Relaxed structures: In3Ga3As4Sb2

In In3Ga3As4Sb2, every Sb atom was replaced by P or Bi. Each began in the structure of In3Ga3As4Sb2, and the atoms and the lattice relaxed within its symmetry.

In3Ga3As4Sb2 (P3m1), relaxed in r2SCAN (our DFT code):
{"group": "P3m1", "cell": {"a": 4.273, "c": 21.034}, "sites": [["As", "1b", "1/3", "2/3", 0.1141], ["As", "1b", "1/3", "2/3", 0.6423], ["As", "1c", "2/3", "1/3", 0.2828], ["As", "1c", "2/3", "1/3", 0.7937], ["Ga", "1a", 0, 0, 0.8279], ["Ga", "1b", "1/3", "2/3", 0.9974], ["Ga", "1c", "2/3", "1/3", 0.6765], ["In", "1a", 0, 0, 0.3263], ["In", "1b", "1/3", "2/3", 0.5173], ["In", "1c", "2/3", "1/3", 0.1571], ["Sb", "1a", 0, 0, 0.4603], ["Sb", "1a", 0, 0, 0.9543]]}

In3Ga3As4Sb2 (P3m1), relaxed in PBEsol (our DFT code):
{"group": "P3m1", "cell": {"a": 4.257, "c": 20.962}, "sites": [["As", "1b", "1/3", "2/3", 0.1142], ["As", "1b", "1/3", "2/3", 0.6424], ["As", "1c", "2/3", "1/3", 0.2829], ["As", "1c", "2/3", "1/3", 0.7937], ["Ga", "1a", 0, 0, 0.8276], ["Ga", "1b", "1/3", "2/3", 0.9973], ["Ga", "1c", "2/3", "1/3", 0.6762], ["In", "1a", 0, 0, 0.3264], ["In", "1b", "1/3", "2/3", 0.5175], ["In", "1c", "2/3", "1/3", 0.1572], ["Sb", "1a", 0, 0, 0.4603], ["Sb", "1a", 0, 0, 0.9542]]}

In3Ga3As4Sb2 (P3m1), relaxed in r2SCAN+D3(BJ)-ATM+SOC (our DFT code):
{"group": "P3m1", "cell": {"a": 4.255, "c": 20.945}, "sites": [["As", "1b", "1/3", "2/3", 0.1141], ["As", "1b", "1/3", "2/3", 0.6423], ["As", "1c", "2/3", "1/3", 0.2828], ["As", "1c", "2/3", "1/3", 0.7937], ["Ga", "1a", 0, 0, 0.8278], ["Ga", "1b", "1/3", "2/3", 0.9974], ["Ga", "1c", "2/3", "1/3", 0.6764], ["In", "1a", 0, 0, 0.3264], ["In", "1b", "1/3", "2/3", 0.5173], ["In", "1c", "2/3", "1/3", 0.1572], ["Sb", "1a", 0, 0, 0.4603], ["Sb", "1a", 0, 0, 0.9542]]}

In3Ga3As4Sb2 (P3m1), relaxed in vdW-DF-cx (SIESTA):
{"group": "P3m1", "cell": {"a": 4.311, "c": 21.209}, "sites": [["As", "1b", "1/3", "2/3", 0.1146], ["As", "1b", "1/3", "2/3", 0.6418], ["As", "1c", "2/3", "1/3", 0.2833], ["As", "1c", "2/3", "1/3", 0.7937], ["Ga", "1a", 0, 0, 0.8278], ["Ga", "1b", "1/3", "2/3", 0.9974], ["Ga", "1c", "2/3", "1/3", 0.6758], ["In", "1a", 0, 0, 0.3266], ["In", "1b", "1/3", "2/3", 0.5168], ["In", "1c", "2/3", "1/3", 0.1576], ["Sb", "1a", 0, 0, 0.4603], ["Sb", "1a", 0, 0, 0.9543]]}

In3Ga3As4P2 (P3m1), relaxed in PBEsol (our DFT code):
{"group": "P3m1", "cell": {"a": 4.1, "c": 20.193}, "sites": [["As", "1b", "1/3", "2/3", 0.1085], ["As", "1b", "1/3", "2/3", 0.6375], ["As", "1c", "2/3", "1/3", 0.2875], ["As", "1c", "2/3", "1/3", 0.7975], ["Ga", "1a", 0, 0, 0.8362], ["Ga", "1b", "1/3", "2/3", 0.9874], ["Ga", "1c", "2/3", "1/3", 0.676], ["In", "1a", 0, 0, 0.3376], ["In", "1b", "1/3", "2/3", 0.5071], ["In", "1c", "2/3", "1/3", 0.1582], ["P", "1a", 0, 0, 0.4631], ["P", "1a", 0, 0, 0.9533]]}

In3Ga3As4P2 (P3m1), relaxed in r2SCAN+D3(BJ)-ATM+SOC (our DFT code):
{"group": "P3m1", "cell": {"a": 4.095, "c": 20.174}, "sites": [["As", "1b", "1/3", "2/3", 0.1084], ["As", "1b", "1/3", "2/3", 0.6377], ["As", "1c", "2/3", "1/3", 0.2874], ["As", "1c", "2/3", "1/3", 0.7976], ["Ga", "1a", 0, 0, 0.8362], ["Ga", "1b", "1/3", "2/3", 0.9877], ["Ga", "1c", "2/3", "1/3", 0.6763], ["In", "1a", 0, 0, 0.3373], ["In", "1b", "1/3", "2/3", 0.5072], ["In", "1c", "2/3", "1/3", 0.158], ["P", "1a", 0, 0, 0.463], ["P", "1a", 0, 0, 0.9532]]}

In3Ga3As4P2 (P3m1), relaxed in vdW-DF-cx (SIESTA):
{"group": "P3m1", "cell": {"a": 4.152, "c": 20.437}, "sites": [["As", "1b", "1/3", "2/3", 0.1093], ["As", "1b", "1/3", "2/3", 0.6368], ["As", "1c", "2/3", "1/3", 0.2878], ["As", "1c", "2/3", "1/3", 0.7973], ["Ga", "1a", 0, 0, 0.8362], ["Ga", "1b", "1/3", "2/3", 0.9879], ["Ga", "1c", "2/3", "1/3", 0.6755], ["In", "1a", 0, 0, 0.3375], ["In", "1b", "1/3", "2/3", 0.5066], ["In", "1c", "2/3", "1/3", 0.1585], ["P", "1a", 0, 0, 0.4629], ["P", "1a", 0, 0, 0.9536]]}

In3Ga3As4Bi2 (P3m1), relaxed in PBEsol (our DFT code):
{"group": "P3m1", "cell": {"a": 4.292, "c": 21.343}, "sites": [["As", "1b", "1/3", "2/3", 0.1155], ["As", "1b", "1/3", "2/3", 0.6443], ["As", "1c", "2/3", "1/3", 0.2811], ["As", "1c", "2/3", "1/3", 0.7928], ["Bi", "1a", 0, 0, 0.4584], ["Bi", "1a", 0, 0, 0.9538], ["Ga", "1a", 0, 0, 0.8255], ["Ga", "1b", "1/3", "2/3", 0.0006], ["Ga", "1c", "2/3", "1/3", 0.6772], ["In", "1a", 0, 0, 0.3222], ["In", "1b", "1/3", "2/3", 0.5217], ["In", "1c", "2/3", "1/3", 0.1569]]}

In3Ga3As4Bi2 (P3m1), relaxed in vdW-DF-cx (SIESTA):
{"group": "P3m1", "cell": {"a": 4.347, "c": 21.571}, "sites": [["As", "1b", "1/3", "2/3", 0.116], ["As", "1b", "1/3", "2/3", 0.6436], ["As", "1c", "2/3", "1/3", 0.2816], ["As", "1c", "2/3", "1/3", 0.7927], ["Bi", "1a", 0, 0, 0.4586], ["Bi", "1a", 0, 0, 0.9539], ["Ga", "1a", 0, 0, 0.8256], ["Ga", "1b", "1/3", "2/3", 0.0005], ["Ga", "1c", "2/3", "1/3", 0.6766], ["In", "1a", 0, 0, 0.3228], ["In", "1b", "1/3", "2/3", 0.5207], ["In", "1c", "2/3", "1/3", 0.1573]]}

In3Ga3As4Bi2 (P3m1), held on the lattice of In3Ga3As4Sb2, relaxed in r2SCAN (our DFT code):
{"group": "P3m1", "cell": {"a": 4.274, "c": 21.031}, "sites": [["As", "1b", "1/3", "2/3", 0.1157], ["As", "1b", "1/3", "2/3", 0.6442], ["As", "1c", "2/3", "1/3", 0.2816], ["As", "1c", "2/3", "1/3", 0.7929], ["Bi", "1a", 0, 0, 0.4591], ["Bi", "1a", 0, 0, 0.9539], ["Ga", "1a", 0, 0, 0.8252], ["Ga", "1b", "1/3", "2/3", 0.0002], ["Ga", "1c", "2/3", "1/3", 0.6766], ["In", "1a", 0, 0, 0.3231], ["In", "1b", "1/3", "2/3", 0.5206], ["In", "1c", "2/3", "1/3", 0.1569]]}

In3Ga3As4Bi2 (P3m1), held on the lattice of In3Ga3As4Sb2, relaxed in PBEsol (our DFT code):
{"group": "P3m1", "cell": {"a": 4.259, "c": 20.953}, "sites": [["As", "1b", "1/3", "2/3", 0.1157], ["As", "1b", "1/3", "2/3", 0.645], ["As", "1c", "2/3", "1/3", 0.2815], ["As", "1c", "2/3", "1/3", 0.7932], ["Bi", "1a", 0, 0, 0.4586], ["Bi", "1a", 0, 0, 0.9536], ["Ga", "1a", 0, 0, 0.8249], ["Ga", "1b", "1/3", "2/3", 0.0001], ["Ga", "1c", "2/3", "1/3", 0.6768], ["In", "1a", 0, 0, 0.3223], ["In", "1b", "1/3", "2/3", 0.5216], ["In", "1c", "2/3", "1/3", 0.1567]]}

In3Ga3As4Bi2 (P3m1), held on the lattice of In3Ga3As4Sb2, relaxed in vdW-DF-cx (SIESTA):
{"group": "P3m1", "cell": {"a": 4.312, "c": 21.206}, "sites": [["As", "1b", "1/3", "2/3", 0.1162], ["As", "1b", "1/3", "2/3", 0.6442], ["As", "1c", "2/3", "1/3", 0.2819], ["As", "1c", "2/3", "1/3", 0.7931], ["Bi", "1a", 0, 0, 0.4587], ["Bi", "1a", 0, 0, 0.9538], ["Ga", "1a", 0, 0, 0.8251], ["Ga", "1b", "1/3", "2/3", 0.0001], ["Ga", "1c", "2/3", "1/3", 0.6763], ["In", "1a", 0, 0, 0.3229], ["In", "1b", "1/3", "2/3", 0.5206], ["In", "1c", "2/3", "1/3", 0.1572]]}
